Relaxed structures: RuNi2Si6

Shear strain was applied to RuNi2Si6 between [11-20] and [1-100]. The strain is the decrease of the right angle between them, in hundredths of a radian. Indices refer to the conventional cell of the ordered crystal (P-3m1). On the cubic axes of the simpler crystal in which Ni and Ru aren't told apart, [11-20] is of the type <110> and [1-100] is of the type <211>. Only the atoms relaxed in the strained cells.

RuNi2Si6 (P-3m1), unstable to distortion according to a learned potential, relaxed in PBE (VASP):
{"group": "P-3m1", "cell": {"a": 3.883, "c": 9.637}, "sites": [["Ni", "2d", "1/3", "2/3", 0.3415], ["Ru", "1a", 0, 0, 0], ["Si", "2c", 0, 0, 0.2541], ["Si", "2d", "1/3", "2/3", 0.0943], ["Si", "2d", "1/3", "2/3", 0.5842]]}

RuNi2Si6 (P-3m1), +1.5% shear strain between [11-20] and [1-100], relaxed in PBE (VASP):
{"group": "P-1", "cell": {"a": 3.858, "b": 3.883, "c": 9.637, "alpha": 90.0, "beta": 90.0, "gamma": 119.35}, "sites": [["Ni", "2i", 0.3335, 0.6672, 0.6585], ["Ru", "1a", 0, 0, 0], ["Si", "2i", 0.0001, 0.0017, 0.7459], ["Si", "2i", 0.3332, 0.6685, 0.4158], ["Si", "2i", 0.3333, 0.6626, 0.9057]]}

RuNi2Si6 (P-3m1), +3% shear strain between [11-20] and [1-100], relaxed in PBE (VASP):
{"group": "P-1", "cell": {"a": 3.833, "b": 3.883, "c": 9.637, "alpha": 90.0, "beta": 90.0, "gamma": 118.71}, "sites": [["Ni", "2i", 0.3339, 0.6681, 0.6586], ["Ru", "1a", 0, 0, 0], ["Si", "2i", 0.0004, 0.0037, 0.7459], ["Si", "2i", 0.3328, 0.6701, 0.4159], ["Si", "2i", 0.3334, 0.6587, 0.9057]]}

RuNi2Si6 (P-3m1), +4.5% shear strain between [11-20] and [1-100], relaxed in PBE (VASP):
{"group": "P-1", "cell": {"a": 3.808, "b": 3.884, "c": 9.637, "alpha": 90.0, "beta": 90.0, "gamma": 118.05}, "sites": [["Ni", "2i", 0.3341, 0.6686, 0.6586], ["Ru", "1a", 0, 0, 0], ["Si", "2i", 0.0005, 0.0055, 0.746], ["Si", "2i", 0.3327, 0.672, 0.416], ["Si", "2i", 0.3335, 0.655, 0.9056]]}

RuNi2Si6 (P-3m1), +4.5% shear strain between [11-20] and [1-100], relaxed in r2SCAN (VASP):
{"group": "P-1", "cell": {"a": 3.768, "b": 3.844, "c": 9.569, "alpha": 90.0, "beta": 90.0, "gamma": 118.05}, "sites": [["Ni", "2i", 0.334, 0.6678, 0.658], ["Ru", "1a", 0, 0, 0], ["Si", "2i", 0.0005, 0.0048, 0.7454], ["Si", "2i", 0.3329, 0.6724, 0.4164], ["Si", "2i", 0.3334, 0.6546, 0.9038]]}
